Relaxed structures: Cs3SnPSe7

One point defect at a time was put into Cs3SnPSe7: Se vacancy (site 4 of 7); Cs vacancy (9-fold site). The perfect cell has 24 atoms. Its lattice was held, and the atoms relaxed.

Cs3SnPSe7 (P-1), relaxed in PBEsol (VASP):
{"group": "P-1", "cell": {"a": 7.421, "b": 9.865, "c": 12.191, "alpha": 79.97, "beta": 88.08, "gamma": 70.54}, "sites": [["Cs", "2i", 0.0346, 0.4866, 0.298], ["Cs", "2i", 0.3413, 0.8663, 0.0968], ["Cs", "2i", 0.3681, 0.8091, 0.4827], ["P", "2i", 0.2128, 0.0501, 0.7291], ["Se", "2i", 0.0088, 0.9253, 0.7075], ["Se", "2i", 0.0646, 0.7569, 0.8759], ["Se", "2i", 0.1419, 0.1658, 0.8682], ["Se", "2i", 0.1504, 0.1803, 0.5609], ["Se", "2i", 0.2964, 0.425, 0.0192], ["Se", "2i", 0.4833, 0.48, 0.6886], ["Se", "2i", 0.4971, 0.8787, 0.7569], ["Sn", "2i", 0.4199, 0.5965, 0.8567]]}

Cs3SnPSe7 (P-1), relaxed in LDA (SIESTA):
{"group": "P-1", "cell": {"a": 7.202, "b": 9.596, "c": 12.014, "alpha": 81.15, "beta": 88.8, "gamma": 70.72}, "sites": [["Cs", "2i", 0.0425, 0.4831, 0.3055], ["Cs", "2i", 0.3362, 0.8661, 0.0949], ["Cs", "2i", 0.3672, 0.8043, 0.4861], ["P", "2i", 0.2128, 0.0554, 0.7263], ["Se", "2i", 0.0038, 0.07, 0.2994], ["Se", "2i", 0.0517, 0.7596, 0.8751], ["Se", "2i", 0.1452, 0.176, 0.8691], ["Se", "2i", 0.1514, 0.1855, 0.5542], ["Se", "2i", 0.2831, 0.4288, 0.0182], ["Se", "2i", 0.4787, 0.4714, 0.684], ["Se", "2i", 0.4927, 0.1244, 0.2434], ["Sn", "2i", 0.4197, 0.598, 0.8539]]}

A neutral Se vacancy (site 4 of 7) in Cs3SnPSe7 (P-1), 24-atom cell, relaxed in PBEsol (VASP):
23
Lattice="7.4205 -0.0486 0.025 3.3479 9.2792 -0.0486 0.3818 2.1818 11.9877" pbc="T T T"
Se 3.632 4.001 0.141
Cs 5.463 8.2 1.094
Se 7.82 2.477 1.453
Se 9.214 7.955 1.514
Sn 5.693 4.002 1.665
Se 4.246 1.627 2.813
P 9.129 9.352 3.164
Se 7.724 1.255 3.473
Cs 1.973 5.15 3.573
Se 5.671 5.483 3.653
Se 9.189 8.537 5.195
Cs 5.609 8.573 5.851
Cs 5.513 2.882 6.139
Se 1.908 2.868 6.704
Se 5.542 5.911 8.282
Se 3.424 10.218 8.432
P 1.959 2.218 8.847
Cs 9.245 5.911 8.775
Se 6.852 9.868 9.176
Sn 5.488 7.504 10.198
Se 3.293 8.92 10.412
Cs 5.733 3.182 10.86
Se 7.544 7.427 11.753

A neutral Se vacancy (site 4 of 7) in Cs3SnPSe7 (P-1), 24-atom cell, relaxed in LDA (SIESTA):
23
Lattice="7.2023 -0.0564 -0.0185 3.2387 9.0324 -0.136 0.2976 2.0359 11.8366" pbc="T T T"
Se 3.44 3.908 0.09
Cs 5.249 7.965 0.983
Se 7.669 2.353 1.382
Se 8.858 7.63 1.396
Sn 5.52 3.864 1.621
Se 4.044 1.583 2.787
P 8.823 9.025 3.066
Se 0.359 1.213 3.491
Cs 1.942 4.963 3.563
Se 5.545 5.402 3.584
Se 8.886 8.231 5.131
Cs 5.399 8.253 5.723
Cs 5.333 2.805 5.982
Se 1.836 2.763 6.485
Se 5.237 5.602 8.069
Se 10.402 9.874 8.142
Cs 8.844 5.775 8.406
P 1.886 2.164 8.667
Se 6.657 9.52 8.946
Sn 5.241 7.224 9.982
Se 3.042 8.655 10.204
Cs 5.508 3.018 10.71
Se 7.324 7.095 11.525

A neutral Cs vacancy (9-fold site) in Cs3SnPSe7 (P-1), 24-atom cell, spin-polarized, relaxed in PBEsol (VASP):
23
Lattice="7.4205 -0.0486 0.025 3.3479 9.2792 -0.0486 0.3818 2.1818 11.9877" pbc="T T T"
Se 3.874 4.138 0.323
Se 7.712 2.471 1.37
Se 9.136 7.842 1.528
Sn 6.007 4.448 1.664
Se 3.958 1.245 2.909
P 9.02 9.252 3.204
Se 7.569 1.24 3.365
Cs 2.237 5.016 3.555
Se 5.931 5.291 3.964
Se 9.335 8.437 5.217
Cs 5.654 8.503 5.551
Cs 5.415 2.698 6.244
Se 1.776 2.943 6.688
Se 5.633 6.006 8.406
Cs 9.281 6.187 8.475
Se 10.752 10.014 8.459
P 1.891 2.05 8.686
Se 6.863 9.821 8.797
Sn 5.578 7.633 10.279
Se 1.771 3.305 10.426
Se 3.353 8.961 10.507
Cs 5.399 3.113 11.001
Se 7.609 8.057 11.849

A neutral Cs vacancy (9-fold site) in Cs3SnPSe7 (P-1), 24-atom cell, spin-polarized, relaxed in LDA (SIESTA):
23
Lattice="7.2023 -0.0564 -0.0185 3.2387 9.0324 -0.136 0.2976 2.0359 11.8366" pbc="T T T"
Se 3.648 3.974 0.248
Se 7.601 2.372 1.315
Se 8.897 7.554 1.418
Sn 5.781 4.25 1.632
Se 3.829 1.357 2.85
P 8.694 8.983 3.084
Se 7.447 1.118 3.341
Cs 2.193 4.876 3.543
Se 5.801 5.175 3.919
Se 8.964 8.166 5.132
Cs 5.423 8.246 5.451
Cs 5.185 2.636 6.129
Se 1.654 2.827 6.485
Se 5.321 5.673 8.14
Cs 8.883 5.987 8.127
Se 10.303 9.688 8.138
P 1.789 1.975 8.528
Se 6.662 9.477 8.598
Sn 5.32 7.297 10.044
Se 1.685 3.269 10.26
Se 3.101 8.64 10.278
Cs 5.22 2.899 10.851
Se 7.371 7.646 11.632
